Relaxed structures: Zn

The outermost plane of Zn on both faces of a (10-10) film of Zn was replaced by Ga or Ag. The film has 5 atoms in its cell. They relaxed, at the in-plane lattice that an earlier step gave it.

A (10-10) film of Zn, about 12 Å thick, relaxed in PBE (Quantum ESPRESSO) (doubtful):
5
Lattice="1.3279 2.4522 0 -2.6558 0 0 0 0 22.9958" pbc="T T F"
Zn 0 1.226 6.636
Zn -1.328 1.226 9.094
Zn 0 1.226 11.498
Zn -1.328 1.226 13.901
Zn 0 1.226 16.359

A (10-10) film of Zn, about 12 Å thick, with Ga for the outermost Zn, relaxed in PBE (Quantum ESPRESSO) (doubtful):
5
Lattice="1.3279 2.4522 0 -2.6558 0 0 0 0 22.7081" pbc="T T F"
Ga 0 1.226 6.381
Zn -1.328 1.226 8.94
Zn 0 1.226 11.354
Zn -1.328 1.226 13.768
Ga 0 1.226 16.327

A (10-10) film of Zn, about 12 Å thick, with Ag for the outermost Zn, relaxed in PBE (Quantum ESPRESSO) (doubtful):
5
Lattice="1.3279 2.4522 0 -2.6558 0 0 0 0 22.7081" pbc="T T F"
Ag 0 1.226 6.352
Zn -1.328 1.226 8.897
Zn 0 1.226 11.354
Zn -1.328 1.226 13.812
Ag 0 1.226 16.357
